Relaxed structures: PbBi3Fe3TiO12

One point defect at a time was put into PbBi3Fe3TiO12: O vacancy (site 6 of 12); O vacancy (site 10 of 12); O vacancy (site 12 of 12). The perfect cell has 40 atoms. Its lattice was held, and the atoms relaxed.

PbBi3Fe3TiO12 (P1), spin-polarized, not the ground state, relaxed in r2SCAN:
40
Lattice="-2.8536 5.4927 0.0394 7.8519 5.5497 0.0936 2.7571 0.0577 -9.1822" pbc="T T T"
Pb 5.189 5.505 -9.067
O 2.432 6.244 -9.017
O 7.785 6.272 -8.99
Pb 7.688 11.026 -9.001
O 1.146 3.485 -8.87
O 3.805 3.459 -8.79
O 6.499 3.513 -8.843
O 6.304 8.98 -8.724
Fe 5.237 2.268 -8.049
Fe 7.736 7.789 -7.982
Bi 2.655 3.919 -6.77
Bi 5.154 9.44 -6.704
O 1.148 2.098 -6.504
O 3.839 2.102 -6.506
O 4.834 4.729 -6.373
O 3.647 7.619 -6.437
O 6.338 7.624 -6.44
O 7.333 10.25 -6.306
Fe 2.513 0.832 -5.634
Fe 5.012 6.353 -5.568
Bi 2.381 8.091 -4.644
Bi 7.734 8.12 -4.617
O 2.438 3.57 -4.474
O 4.937 9.091 -4.408
O 1.189 0.858 -4.162
O 1.044 6.295 -4.152
O 6.396 6.324 -4.125
O 3.688 6.379 -4.095
Fe 2.42 5.007 -3.349
Fe 7.773 5.036 -3.322
Bi -0.24 6.629 -2.217
Bi 5.113 6.657 -2.19
O -1.543 4.835 -1.972
O -0.251 2.134 -1.917
O 1.053 4.854 -1.919
O 3.81 4.864 -1.945
O 6.406 4.882 -1.891
O 2.248 7.655 -1.851
Ti -0.257 3.621 -1.006
Ti 5.096 3.65 -0.979

PbBi3Fe3TiO12 (P1), spin-polarized, not the ground state, relaxed in PBEsol:
40
Lattice="-2.8379 5.4818 0.0753 7.7898 5.5294 0.1098 2.7541 0.0038 -9.1638" pbc="T T T"
Pb 5.157 5.453 -9.04
O 2.442 6.159 -8.942
O 7.756 6.182 -8.925
Pb 7.633 10.959 -8.947
O 1.171 3.434 -8.792
O 3.801 3.395 -8.759
O 6.485 3.458 -8.774
O 6.277 8.901 -8.667
Fe 5.211 2.194 -8.031
Fe 7.687 7.699 -7.939
Bi 2.622 3.855 -6.783
Bi 5.098 9.361 -6.69
O 3.837 2.049 -6.483
O 1.17 2.056 -6.482
O 3.646 7.561 -6.39
O 6.313 7.554 -6.391
O -0.453 4.631 -6.338
O 4.861 4.655 -6.321
Fe 2.523 0.773 -5.626
Fe 4.999 6.279 -5.533
Bi 2.395 8.086 -4.603
Bi 7.709 8.11 -4.586
O 2.357 3.525 -4.428
O 4.833 9.031 -4.335
O 1.19 0.824 -4.151
O 1.027 6.271 -4.085
O 3.666 6.33 -4.058
O 6.341 6.295 -4.068
Fe 2.394 4.965 -3.32
Fe 7.708 4.989 -3.302
Bi -0.234 6.632 -2.211
Bi 5.08 6.656 -2.194
O -0.286 2.121 -1.9
O -1.554 4.813 -1.921
O 1.038 4.831 -1.884
O 3.759 4.837 -1.904
O 6.352 4.855 -1.867
O 2.19 7.626 -1.807
Ti -0.266 3.617 -0.991
Ti 5.048 3.641 -0.974

A neutral O vacancy (site 6 of 12) in PbBi3Fe3TiO12 (P1), 40-atom cell, spin-polarized, not the ground state, relaxed in r2SCAN (doubtful: the result may have an error that comes from the set-up or the analysis):
39
Lattice="-2.8536 5.4927 0.0394 7.8519 5.5497 0.0936 2.7571 0.0577 -9.1822" pbc="T T T"
Pb 10.429 5.535 -9.063
O 7.787 6.274 -8.97
O 6.491 3.439 -8.932
O 1.139 3.536 -8.877
O 3.767 3.478 -8.794
O 6.31 9.023 -8.727
Fe 7.748 7.814 -7.981
Fe 5.199 2.457 -7.931
Bi 2.645 3.892 -6.689
Bi 5.176 9.421 -6.676
O 1.142 2.098 -6.512
O 3.828 2.087 -6.488
O 3.644 7.547 -6.453
O 6.334 7.594 -6.466
O 4.844 4.632 -6.312
O 7.288 10.164 -6.285
Fe 2.513 0.791 -5.68
Fe 5.026 6.301 -5.589
Bi 2.46 8.095 -4.649
Bi 7.721 8.118 -4.636
O 2.368 3.544 -4.431
O 4.904 9.054 -4.4
O 1.211 0.851 -4.143
O 1.021 6.285 -4.117
O 3.697 6.334 -4.102
O 6.399 6.297 -4.134
Fe 2.396 5.015 -3.321
Fe 7.776 5.034 -3.317
Bi -0.26 6.689 -2.397
Bi 5.108 6.68 -2.261
O -0.277 2.17 -1.976
O -1.521 4.934 -1.893
O 3.82 4.871 -1.929
O 6.423 4.914 -1.857
O 2.375 7.665 -1.901
O 1.036 4.939 -1.825
Ti -0.267 3.631 -1.018
Ti 5.123 3.64 -1.009
Pb 2.553 5.442 0.067

A neutral O vacancy (site 6 of 12) in PbBi3Fe3TiO12 (P1), 40-atom cell, spin-polarized, not the ground state, relaxed in PBEsol (doubtful: the result may have an error that comes from the set-up or the analysis):
39
Lattice="-2.8379 5.4818 0.0753 7.7898 5.5294 0.1098 2.7541 0.0038 -9.1638" pbc="T T T"
Pb 10.357 5.496 -9.02
O 6.477 3.369 -8.863
O 7.762 6.188 -8.917
O 3.774 3.424 -8.761
O 1.174 3.511 -8.774
O 6.283 8.944 -8.67
Fe 5.174 2.396 -7.911
Fe 7.701 7.725 -7.936
Bi 2.613 3.821 -6.702
Bi 5.116 9.329 -6.664
O 1.167 2.048 -6.48
O 3.823 2.01 -6.492
O 3.641 7.485 -6.42
O 6.31 7.522 -6.419
O 4.877 4.554 -6.285
O 7.276 10.1 -6.217
Fe 2.508 0.74 -5.66
Fe 5.009 6.217 -5.566
Bi 2.453 8.059 -4.598
Bi 7.67 8.089 -4.591
O 2.328 3.482 -4.373
O 4.84 8.985 -4.316
O 1.205 0.813 -4.131
O 1.008 6.249 -4.075
O 3.674 6.266 -4.076
O 6.354 6.253 -4.088
Fe 2.371 4.963 -3.294
Fe 7.715 4.98 -3.294
Bi -0.254 6.705 -2.353
Bi 5.068 6.672 -2.258
O -0.326 2.186 -1.961
O 3.766 4.838 -1.886
O 2.327 7.648 -1.882
O -1.541 4.934 -1.831
O 1.017 4.936 -1.785
O 6.37 4.885 -1.842
Ti -0.284 3.648 -0.995
Ti 5.082 3.634 -1.008
Pb 2.526 5.446 0.092

A neutral O vacancy (site 10 of 12) in PbBi3Fe3TiO12 (P1), 40-atom cell, spin-polarized, not the ground state, relaxed in r2SCAN (doubtful: the result may have an error that comes from the set-up or the analysis):
39
Lattice="-2.8536 5.4927 0.0394 7.8519 5.5497 0.0936 2.7571 0.0577 -9.1822" pbc="T T T"
O 3.926 3.555 -9.018
O 1.137 3.355 -8.923
Pb 5.192 5.519 -8.947
Pb 10.4 5.528 -8.881
O 6.56 3.522 -8.771
O 7.918 6.087 -8.774
O 6.327 8.947 -8.716
Fe 5.231 2.198 -8.116
Fe 7.723 7.698 -7.925
Bi 5.116 9.413 -6.845
Bi 2.644 3.855 -6.655
O 3.8 2.046 -6.618
O 1.132 2.129 -6.481
O 3.636 7.575 -6.459
O 4.873 4.672 -6.354
O 6.329 7.609 -6.427
O 7.351 10.296 -6.407
Fe 2.543 0.824 -5.61
Fe 5.026 6.339 -5.575
Bi 2.586 8.226 -4.641
Bi 7.732 8.171 -4.609
O 2.305 3.516 -4.472
O 4.662 9.079 -4.331
O 1.119 0.904 -4.183
O 6.344 6.352 -4.051
O 0.918 6.149 -3.978
O 3.714 6.445 -4.05
Fe 2.413 5.057 -3.396
Fe 7.765 5.068 -3.295
Bi 2.452 1.353 -2.348
Bi 5.09 6.671 -2.246
O -1.245 4.833 -2.145
O -0.124 2.177 -1.97
O 3.758 4.885 -1.919
O 2.238 7.728 -1.883
O 6.436 4.912 -1.829
Ti -0.333 3.613 -0.954
Ti 5.085 3.695 -0.991
O -0.149 6.159 -0.002

A neutral O vacancy (site 10 of 12) in PbBi3Fe3TiO12 (P1), 40-atom cell, spin-polarized, not the ground state, relaxed in PBEsol (doubtful: the result may have an error that comes from the set-up or the analysis):
39
Lattice="-2.8379 5.4818 0.0753 7.7898 5.5294 0.1098 2.7541 0.0038 -9.1638" pbc="T T T"
O 3.904 3.485 -9.007
Pb 5.178 5.485 -8.899
Pb 10.34 5.46 -8.857
O 1.135 3.359 -8.811
O 7.868 6.055 -8.813
O 6.507 3.486 -8.716
O 6.272 8.864 -8.675
Fe 5.204 2.144 -8.101
Fe 7.657 7.621 -7.892
Bi 5.062 9.345 -6.764
Bi 2.615 3.798 -6.666
O 3.823 1.999 -6.57
O 1.159 2.08 -6.458
O -0.443 4.683 -6.444
O 3.645 7.517 -6.426
O 6.308 7.547 -6.373
O 4.914 4.597 -6.319
Fe 2.551 0.758 -5.581
Fe 5.013 6.256 -5.543
Bi 7.671 8.137 -4.589
Bi 2.529 8.167 -4.633
O 2.361 3.502 -4.445
O 4.659 9.04 -4.305
O 1.139 0.897 -4.147
O 6.325 6.323 -4.03
O 3.697 6.373 -4.043
O 0.939 6.088 -3.9
Fe 2.461 5.016 -3.375
Fe 7.73 5.019 -3.284
Bi 2.483 1.369 -2.336
Bi 5.115 6.668 -2.196
O -1.236 4.816 -2.094
O -0.313 2.097 -1.884
O 3.654 4.861 -1.853
O 6.364 4.85 -1.849
O 2.095 7.676 -1.815
Ti 5.012 3.677 -0.977
Ti -0.373 3.585 -0.92
O -0.158 6.16 0.042

A neutral O vacancy (site 12 of 12) in PbBi3Fe3TiO12 (P1), 40-atom cell, spin-polarized, not the ground state, relaxed in r2SCAN (doubtful: the result may have an error that comes from the set-up or the analysis):
39
Lattice="-2.8536 5.4927 0.0394 7.8519 5.5497 0.0936 2.7571 0.0577 -9.1822" pbc="T T T"
Pb 5.18 5.58 -9.082
Pb 0.046 5.594 -9.019
O 3.847 3.414 -8.876
O 2.379 6.233 -8.918
O 1.101 3.519 -8.848
O 6.78 3.49 -8.755
Fe 5.312 2.323 -8.02
Fe 7.787 7.749 -7.957
Bi 2.709 3.907 -6.765
O 1.183 2.018 -6.484
O 3.883 2.099 -6.511
O 4.85 4.72 -6.456
O 6.336 7.641 -6.534
Bi 5.166 9.443 -6.529
O 3.688 7.678 -6.399
O -0.426 4.61 -6.321
Fe 2.55 0.801 -5.64
Fe 5.052 6.326 -5.574
Bi 7.841 8.131 -4.654
Bi 2.423 8.071 -4.629
O 2.295 3.557 -4.528
O 4.962 9.056 -4.37
O 6.424 6.246 -4.153
O 1.238 0.816 -4.115
O 3.672 6.339 -4.127
O 1.033 6.357 -4.134
Fe 2.349 5.02 -3.408
Fe 7.753 5.039 -3.278
Bi -0.263 6.644 -2.275
Bi 5.179 6.724 -2.212
O 3.68 4.711 -2.019
O 0.949 4.851 -1.972
O -0.421 2.122 -1.886
O -1.615 4.908 -1.852
O 2.262 7.631 -1.865
O 6.372 4.848 -1.769
Ti 4.939 3.714 -1.161
Ti -0.283 3.634 -0.985
O 4.739 6.362 -0.01

A neutral O vacancy (site 12 of 12) in PbBi3Fe3TiO12 (P1), 40-atom cell, spin-polarized, not the ground state, relaxed in PBEsol (doubtful: the result may have an error that comes from the set-up or the analysis):
39
Lattice="-2.8379 5.4818 0.0753 7.7898 5.5294 0.1098 2.7541 0.0038 -9.1638" pbc="T T T"
Pb 5.127 5.537 -9.064
Pb 0.031 5.553 -8.97
O 2.403 6.165 -8.869
O 3.836 3.359 -8.837
O 1.092 3.461 -8.79
O 6.804 3.42 -8.679
Fe 5.292 2.256 -8.005
Fe 7.75 7.652 -7.898
Bi 2.675 3.843 -6.767
O 1.203 1.973 -6.481
O 3.881 2.046 -6.492
O 6.303 7.577 -6.505
Bi 5.1 9.386 -6.488
O 4.853 4.656 -6.402
O -0.386 4.553 -6.319
O 3.676 7.625 -6.331
Fe 2.556 0.732 -5.647
Fe 5.02 6.261 -5.549
Bi 2.398 8.049 -4.578
Bi 7.779 8.083 -4.617
O 2.27 3.509 -4.49
O 4.922 8.984 -4.27
O 1.229 0.769 -4.123
O 6.369 6.205 -4.101
O 1.025 6.317 -4.088
O 3.659 6.29 -4.073
Fe 2.325 4.969 -3.384
Fe 7.7 4.984 -3.25
Bi -0.259 6.654 -2.249
Bi 5.134 6.718 -2.218
O 3.623 4.676 -1.966
O -0.424 2.136 -1.892
O 0.944 4.839 -1.932
O -1.617 4.9 -1.805
O 2.21 7.594 -1.806
O 6.334 4.819 -1.729
Ti 4.902 3.702 -1.135
Ti -0.292 3.639 -0.968
O 4.716 6.338 0.043
